PtPdCuSn (I-4m2)

The starting structure is a calculated one from the Alexandria database (agm005181576).

r2SCAN: meta-GGA DFT (our DFT code), gave the structure
HSE06: hybrid DFT (our DFT code), relaxed for itself

Computing times, on virtual CPUs of a shared AMD EPYC server
Method | k-points | One run
r2SCAN (our DFT code) | 12×12×12 | 88 s on 1 CPU
r2SCAN+SOC (our DFT code) | 12×12×12 | 3.2 min on 1 CPU
HSEsol (our DFT code) | 10×10×10 | 50 s on 8 CPUs
HSE06 (our DFT code) | 10×10×10 | 56 s on 8 CPUs
One run is the wall time to compute the 4-atom cell from scratch, at fixed geometry with those k-points, plus any analysis of its bands, orbitals and charges, which differs between methods.

The plasma energy is the unscreened one, from the bands' slopes on the Fermi surface, which was sampled on a fine grid of its own, and not on the k-mesh. It is not the plasmon's energy, which is shifted by transitions between bands. Among metals that have been measured, Drude fits to optical data mostly come within 10% of such values for simple and noble metals. They are up to about 40% lower for transition metals and their compounds, and lower still for strongly correlated ones. The mean over directions is a root mean square. Spin-orbit coupling can matter with Pt: in tests on metals with 5d elements, it lowered the plasma energy by 5% typically and 17% at most. The resistivity is only the part that phonons cause in a perfect, ordered crystal, by the Boltzmann equation with harmonic phonons and no thermal expansion. In tests, half of 74 compounds measured 1.1 to 2 times r2SCAN's value, or 1.2 to 2.1 times PBEsol's, in part from their defects. A quarter measured more, carbides often several times as much, and a few about a third less than was computed. Spin-orbit coupling is left out, and can matter with Pt: in tests with Ta, W, Re, Ir and Pt, leaving it out put the resistivity 4 to 36% low. The mean over directions is the inverse of the mean conductivity, and is near a polycrystal's value. HSE06 tends to make a metal's bands too wide and its moments too large, so a GGA is often nearer to measurement.

data_PtPdCuSn
_symmetry_space_group_name_H-M 'I-4m2'
_symmetry_Int_Tables_number 119
_cell_length_a 4.05
_cell_length_b 4.05
_cell_length_c 7.516
_cell_angle_alpha 90
_cell_angle_beta 90
_cell_angle_gamma 90
loop_
_atom_site_label
_atom_site_fract_x
_atom_site_fract_y
_atom_site_fract_z
Cu1 0.5 0 0.25
Pd1 0 0 0
Sn1 0 0.5 0.25
Pt1 0 0 0.5

At 0 K, r2SCAN finds no imaginary vibration in a supercell of 500 atoms.

Formation energy (eV/atom): r2SCAN gives −0.388, HSE06 gives −0.546
Volume per atom (Å³): r2SCAN gives 15.41, HSE06 gives 15.44
Resistivity from phonons at 300 K (mean over directions), in μΩ cm: r2SCAN gives 8.0
Drude plasma energy (mean over directions), in eV: r2SCAN gives 6.74

It has no band gap in r2SCAN. It has none in HSEsol or HSE06 either. VdW-DF2 in the program VASP disagrees on the volume per atom, giving 17.64 Å³. Local-orbital rev-vdW-DF2 in the program CP2K disagrees on the formation energy, giving −0.228 eV/atom.